Relaxed structures: TaNbMoP3

One point defect at a time was put into strained TaNbMoP3: P interstitial; O interstitial; C interstitial. The perfect cell has 24 atoms. Its lattice was held, and the atoms relaxed.

TaNbMoP3 (P3m1), under +1% of biaxial strain in the (0001) plane, relaxed in PBEsol (VASP):
{"group": "P3m1", "cell": {"a": 3.294, "c": 9.727}, "sites": [["Mo", "1a", 0, 0, 0.3333], ["Nb", "1a", 0, 0, 0.6632], ["P", "1b", "1/3", "2/3", 0.1728], ["P", "1b", "1/3", "2/3", 0.4942], ["P", "1b", "1/3", "2/3", 0.8331], ["Ta", "1a", 0, 0, 0.0033]]}

A neutral P interstitial in TaNbMoP3 (P3m1), under +1% of biaxial strain in the (0001) plane, 24-atom cell, relaxed in PBEsol (VASP):
{"group": "P3m1", "cell": {"a": 6.587, "c": 9.727}, "sites": [["Mo", "1a", 0, 0, 0.3365], ["Mo", "3d", 0.5001, 0.0001, 0.3369], ["Nb", "1a", 0, 0, 0.6551], ["Nb", "3d", 0.5001, 0.0003, 0.6678], ["P", "1b", "1/3", "2/3", 0.8369], ["P", "1c", "2/3", "1/3", 0.178], ["P", "1c", "2/3", "1/3", 0.4956], ["P", "1c", "2/3", "1/3", 0.8369], ["P", "3d", 0.1443, 0.2887, 0.8364], ["P", "3d", 0.1682, 0.3365, 0.4935], ["P", "3d", 0.1687, 0.3374, 0.1794], ["Ta", "1a", 0, 0, 0.0187], ["Ta", "3d", 0.501, 0.002, 0.0061]]}

A neutral O interstitial in TaNbMoP3 (P3m1), under +1% of biaxial strain in the (0001) plane, 24-atom cell, relaxed in PBEsol (VASP):
25
Lattice="-3.2937 -5.7048 0 6.5873 0 0 0 0 9.7272" pbc="T T T"
Ta 1.68 -2.846 0.003
Ta -3.177 -5.65 0.062
Ta -0.032 -5.685 0.076
Ta -1.635 -2.909 0.076
P 4.981 -0.94 1.65
P 0.056 -3.783 1.695
P 3.322 -3.778 1.69
P 1.694 -0.957 1.69
Mo -3.253 -5.694 3.219
Mo 0.059 -5.701 3.223
Mo -1.604 -2.822 3.223
Mo 1.682 -2.845 3.221
P 0.059 -3.782 4.754
P 3.321 -3.783 4.759
P 1.689 -0.956 4.759
P 4.984 -0.938 4.79
Nb -0.031 -5.687 6.365
Nb -3.176 -5.65 6.383
Nb -1.636 -2.907 6.365
Nb 1.687 -2.842 6.443
P 0.014 -3.808 8.085
P 3.347 -3.775 8.083
P 4.388 -1.282 8.076
P 1.709 -0.937 8.083
O 5.771 -0.484 8.095

A neutral C interstitial in TaNbMoP3 (P3m1), under +1% of biaxial strain in the (0001) plane, 24-atom cell, relaxed in PBEsol (VASP):
{"group": "P3m1", "cell": {"a": 6.587, "c": 9.727}, "sites": [["C", "1a", 0, 0, 0.0003], ["Mo", "1c", "2/3", "1/3", 0.331], ["Mo", "3d", 0.1637, 0.3274, 0.3301], ["Nb", "1c", "2/3", "1/3", 0.6574], ["Nb", "3d", 0.1658, 0.3317, 0.6591], ["P", "1b", "1/3", "2/3", 0.182], ["P", "1b", "1/3", "2/3", 0.4896], ["P", "1b", "1/3", "2/3", 0.8194], ["P", "3d", 0.3334, 0.1667, 0.4915], ["P", "3d", 0.3386, 0.1693, 0.8265], ["P", "3d", 0.3389, 0.1695, 0.1728], ["Ta", "1c", "2/3", "1/3", 0.9991], ["Ta", "3d", 0.1773, 0.3546, 0.9997]]}
